YGa2Ge (P4/mmm)

This crystal was derived from YIn2Ge (P4/mmm) by replacing In by Ga.

We optimised the atoms and lattice with plane-wave r2SCAN in our DFT code, keeping the symmetry. For comparison we relaxed it with PBEsol (our DFT code).

Computing times, on virtual CPUs of a shared AMD EPYC server
Method | k-points | One run
r2SCAN (our DFT code) | 9×9×8 | 35 s on 1 CPU
r2SCAN (VASP) | 9×9×8 | not given
PBEsol (our DFT code) | 9×9×8 | 20 s on 1 CPU
SCAN (GPAW) | 9×9×8 | not given
HSE06 (our DFT code) | 7×7×7 | 41 s on 2 CPUs
MN12-SX (VASP) | 8×8×8 | not given
One run is the wall time to compute the 4-atom cell from scratch, at fixed geometry with those k-points, plus any analysis of its bands, orbitals and charges, which differs between methods. MN12-SX (VASP) takes its exact exchange from every second k-point along each axis.

A machine-learned potential finds that this structure, once disturbed, distorts and gains at least 17 meV per atom. The plasma energy is the unscreened one, from the bands' slopes on the Fermi surface, which was sampled on a fine grid of its own, and not on the k-mesh. It is not the plasmon's energy, which is shifted by transitions between bands. Among metals that have been measured, Drude fits to optical data mostly come within 10% of such values for simple and noble metals. They are up to about 40% lower for transition metals and their compounds, and lower still for strongly correlated ones. The mean over directions is a root mean square. The product ρλ of resistivity and mean free path follows from the Fermi surface alone, which was sampled on a fine grid of its own, and not on the k-mesh. It assumes one mean free path λ for all electrons, and gives neither ρ nor λ by itself. The smaller it is, the less resistivity a thin film's or wire's surfaces add. As a guide to real films it is rough: among metals that have been measured, fits to resistivity against thickness match it for some, and are larger for most, at times tenfold. The mean over directions is a harmonic one.

Property | Method and value
Formation energy (eV/atom) | r2SCAN gives −0.498, PBEsol gives −0.559
Volume per atom (Å³) | r2SCAN gives 19.44, PBEsol gives 18.86
Drude plasma energy (mean over directions), in eV | r2SCAN gives 7.42, PBEsol gives 7.20
Resistivity times mean free path, ρλ (mean over directions), in 10⁻¹⁶ Ω m² | r2SCAN gives 10.0, PBEsol gives 10.1

It has no band gap in r2SCAN. It has none in HSE06 or MN12-SX either.

At 0 K, PBEsol finds it unstable, with imaginary vibration at the zone centre (down to 49i cm⁻¹).

data_YGa2Ge
_symmetry_space_group_name_H-M 'P4/mmm'
_symmetry_Int_Tables_number 123
_cell_length_a 4.169
_cell_length_b 4.169
_cell_length_c 4.473
_cell_angle_alpha 90
_cell_angle_beta 90
_cell_angle_gamma 90
loop_
_atom_site_label
_atom_site_fract_x
_atom_site_fract_y
_atom_site_fract_z
Ge1 0.5 0.5 0
Y1 0 0 0
Ga1 0 0.5 0.5